Relaxed structures: MnCo

Films of MnCo with (110) faces were cut to different thicknesses. Each has the bulk's composition, and bare surfaces. The in-plane lattice was held at the bulk's, and all atoms relaxed.

MnCo (Pm-3m), spin-polarized, relaxed in PBEsol (Quantum ESPRESSO):
{"group": "Pm-3m", "cell": {"a": 2.809}, "sites": [["Co", "1b", 0.5, 0.5, 0.5], ["Mn", "1a", 0, 0, 0]]}

The (110) surface of MnCo (Pm-3m), 4.0 Å film, spin-polarized, relaxed in PBEsol (Quantum ESPRESSO):
4
Lattice="2.8085 0 0 0 3.9718 0 0 0 14.9862" pbc="T T F"
Mn 0 1.986 6.459
Co 1.404 0 6.651
Co 1.404 1.986 8.335
Mn 0 0 8.527

The (110) surface of MnCo (Pm-3m), 6.0 Å film, spin-polarized, relaxed in PBEsol (Quantum ESPRESSO):
6
Lattice="2.8085 0 0 0 3.9718 0 0 0 16.9724" pbc="T T F"
Mn 0 1.986 6.465
Co 1.404 0 6.637
Mn 0 0 8.486
Co 1.404 1.986 8.486
Co 1.404 0 10.335
Mn 0 1.986 10.508

The (110) surface of MnCo (Pm-3m), 7.9 Å film, spin-polarized, relaxed in PBEsol (Quantum ESPRESSO):
8
Lattice="2.8085 0 0 0 3.9718 0 0 0 18.9586" pbc="T T F"
Mn 0 1.986 6.463
Co 1.404 0 6.66
Mn 0 0 8.49
Co 1.404 1.986 8.508
Co 1.404 0 10.45
Mn 0 1.986 10.468
Co 1.404 1.986 12.299
Mn 0 0 12.496

The (110) surface of MnCo (Pm-3m), 9.9 Å film, spin-polarized, relaxed in PBEsol (Quantum ESPRESSO):
10
Lattice="2.8085 0 0 0 3.9718 0 0 0 20.9448" pbc="T T F"
Mn 0 1.986 6.465
Co 1.404 0 6.656
Mn 0 0 8.49
Co 1.404 1.986 8.517
Co 1.404 0 10.472
Mn 0 1.986 10.472
Co 1.404 1.986 12.428
Mn 0 0 12.455
Co 1.404 0 14.289
Mn 0 1.986 14.48
